Relaxed structures: HfZrS4

One point defect at a time was put into HfZrS4: Zr-on-Hf antisite; S interstitial. The perfect cell has 24 atoms. Its lattice was held, and the atoms relaxed.

A neutral Zr-on-Hf antisite in HfZrS4 (P2/m), 24-atom cell, relaxed in r2SCAN+D3(BJ) (VASP):
{"group": "C2/m", "cell": {"a": 11.7, "b": 14.583, "c": 8.604, "beta": 132.81}, "sites": [["Hf", "2d", 0, 0.5, 0.5], ["Hf", "4h", 0, 0.2503, 0.5], ["S", "4i", 0.2092, 0.5, 0.1661], ["S", "4i", 0.2117, 0, 0.1702], ["S", "8j", 0.0405, 0.1264, 0.3347], ["S", "8j", 0.0409, 0.3751, 0.3367], ["S", "8j", 0.2118, 0.2502, 0.1702], ["Zr", "2c", 0, 0, 0.5], ["Zr", "8j", 0.2499, 0.3749, 0.9994]]}

A neutral Zr-on-Hf antisite in HfZrS4 (P2/m), 24-atom cell, relaxed in PBE+D3(BJ) (VASP):
{"group": "C2/m", "cell": {"a": 11.469, "b": 14.463, "c": 8.49, "beta": 132.49}, "sites": [["Hf", "2c", 0, 0, 0.5], ["Hf", "4h", 0, 0.2498, 0.5], ["S", "4i", 0.0377, 0, 0.8306], ["S", "4i", 0.039, 0.5, 0.8339], ["S", "8j", 0.0378, 0.2502, 0.8305], ["S", "8j", 0.2088, 0.1249, 0.6638], ["S", "8j", 0.2102, 0.3739, 0.6656], ["Zr", "2d", 0, 0.5, 0.5], ["Zr", "8j", 0.2497, 0.1251, 0.9996]]}

A neutral S interstitial in HfZrS4 (P2/m), 24-atom cell, relaxed in r2SCAN+D3(BJ) (VASP):
25
Lattice="-5.8485 0 -6.3103 5.8514 0 -6.3126 5.85 -7.2915 -0.0012" pbc="T T T"
S 1.479 -1.904 -11.548
S 4.471 -3.744 -10.549
S 4.546 -7.215 -10.431
Hf 0.029 -1.821 -9.463
Hf 5.985 -5.453 -9.438
S 1.369 -3.704 -8.462
S 1.506 -0.025 -8.417
S 4.045 -2.4 -8.148
S 4.401 -5.539 -7.431
S -1.446 -1.802 -7.413
Zr -0.096 -3.633 -6.375
Zr 5.59 -3.504 -6.376
S 4.134 -1.367 -6.392
Zr 5.875 -7.219 -6.322
Zr 0.335 -7.176 -6.236
S 7.216 -5.384 -5.285
S 1.421 -1.874 -5.347
S 1.574 -5.341 -5.181
S -1.403 -0.037 -4.222
S 4.366 -3.663 -4.105
Hf 0.151 -1.843 -3.29
Hf 5.814 -5.474 -3.208
S 1.456 -0.049 -2.155
S 1.446 -3.59 -2.023
S 4.483 -5.559 -1.045

A neutral S interstitial in HfZrS4 (P2/m), 24-atom cell, relaxed in PBE+D3(BJ) (VASP):
25
Lattice="-5.7348 0 -6.2615 5.7346 0 -6.261 5.7347 -7.2316 0.0002" pbc="T T T"
S 1.503 -1.892 -11.449
S 4.322 -3.712 -10.458
S 4.399 -7.149 -10.354
Hf 5.861 -5.407 -9.363
Hf 0.013 -1.806 -9.39
S 1.368 -3.674 -8.389
S 1.513 -0.027 -8.349
S 3.941 -2.384 -8.084
S 4.261 -5.489 -7.364
S -1.48 -1.786 -7.352
Zr 5.747 -7.16 -6.273
Zr -0.116 -3.604 -6.32
Zr 5.501 -3.478 -6.324
S 4.042 -1.344 -6.318
Zr 0.359 -7.112 -6.196
S 1.426 -1.866 -5.321
S 7.126 -5.348 -5.246
S 1.586 -5.28 -5.138
S -1.427 -0.044 -4.188
S 4.227 -3.637 -4.078
Hf 0.163 -1.823 -3.261
Hf 5.695 -5.431 -3.187
S 1.495 -0.037 -2.15
S 1.477 -3.565 -2.003
S 4.351 -5.534 -1.03
